Ba6Sn3Al2In (Cm)

This crystal was built from Ba2GaAl (R3m) by replacing Ga by Sn, then replacing 33.3% of the Al by In in an ordered pattern.

How was it computed?
VASP relaxed the cell in r2SCAN, with PBE PAW potentials (Al, In_d, Sn_d, Ba_sv_GW), a 520 eV cutoff, Gaussian smearing of 0.1 eV. A copy was also relaxed with PBEsol (VASP) and the machine-learned potential PET-OMat-S.

Computing times, on virtual CPUs of a shared Intel Xeon server
Method | k-points | One run
r2SCAN (VASP) | 5×5×3 | not given
r2SCAN (GPAW) | 5×5×3 | 12 min on 8 CPUs
PBEsol (VASP) | 5×5×3 | not given
MVS (VASP) | 5×5×3 | not given
PET-OMat-S | n/a | under 1 s on 1 CPU
One run is the wall time to compute the 12-atom cell from scratch, at fixed geometry with those k-points, plus any analysis of its bands, orbitals and charges, which differs between methods.

The density of states is a broadened average over interpolated bands, and can be 20% or more from the value at the Fermi level itself.

Where are the atoms?
The crystal is monoclinic (Cm). Its primitive cell in POSCAR format:
Ba6Sn3Al2In
1.0
-7.0426 -4.0661 -0.0184
7.0409 -4.063 0.0092
2.3644 1.3651 9.4277
In Al Sn Ba
1 2 3 6
Direct
0.8921 0.3333 0.676
0.2312 0.9997 0.6951
0.5649 0.667 0.6951
0.2687 0.3333 0.7767
0.5833 0.9917 0.7765
0.9249 0.675 0.7765
0.0031 0.0038 0.0058
0.3326 0.6629 0.0058
0.6745 0.3333 0.0086
0.8221 0.9887 0.4688
0.1668 0.678 0.4688
0.4768 0.3333 0.4693

What does the calculation predict?
Formation energy (eV/atom): r2SCAN gives −0.485, PBEsol gives −0.410, PET-OMat-S gives −0.383
Volume per atom (Å³): r2SCAN gives 44.94, PBEsol gives 42.51, PET-OMat-S gives 44.65
Bulk modulus (GPa): PET-OMat-S gives 15
Density of states within 0.4 eV of E_F (states/eV per atom): r2SCAN gives 0.61, PBEsol gives 0.71

It has no band gap in r2SCAN.

What is known of its stability?
At 0 K, PET-OMat-S finds no imaginary vibration in a supercell of 48 atoms.